Ca3Li3SbPAs (P-6)

This crystal was built from Ca3Ag3P2As (P-62m; itself made from CaAgP by substitution) by replacing 50% of the P by Sb in an ordered pattern, then replacing Ag by Li.

How was it computed?
VASP relaxed the cell in PBEsol, with PBE PAW potentials (Li_sv, P, Ca_sv, As, Sb), a 520 eV cutoff, Gaussian smearing of 0.1 eV. A copy was also relaxed with the machine-learned potential MACE-MPA-0.

Computing times, on virtual CPUs of a shared server
Method | k-points | One run
PBEsol (VASP) | 4×4×6 | 93 s on 1 CPU
MACE-MPA-0 | n/a | under 1 s on 1 CPU
One run is the wall time to compute the 9-atom cell from scratch, at fixed geometry with those k-points, plus any analysis of its bands, orbitals and charges, which differs between methods.

The formation energy's elemental references include orthorhombic P.

Where are the atoms?
The crystal is hexagonal (P-6). Its primitive cell in extended XYZ format, in Å:
9
Lattice="3.591 -6.2198 0 3.591 6.2198 0 0 0 4.2778" pbc="T T T"
Sb 3.591 2.073 0
P 3.591 -2.073 0
Ca 2.176 -3.578 2.139
Ca 2.996 -0.095 2.139
Ca 5.601 -2.547 2.139
As 0 0 2.139
Li 0.899 -1.422 0
Li 5.501 -0.067 0
Li 4.373 -4.731 0

What does the calculation predict?
Property | PBEsol | MACE-MPA-0
Band gap (eV) | 0.95 | n/a
Formation energy (eV/atom) | −1.008 | −0.982
Volume per atom (Å³) | 21.23 | 21.88
Bulk modulus (GPa) | n/a | 44
Harmonic-mean electron mass (m_e) | 0.294 | n/a
Harmonic-mean hole mass (m_e) | 0.25 | n/a

In PBEsol the gap is direct; the conduction edge is mainly Ca d.

What is known of its stability?
At 0 K, MACE-MPA-0 finds no imaginary vibration in a supercell of 18 atoms.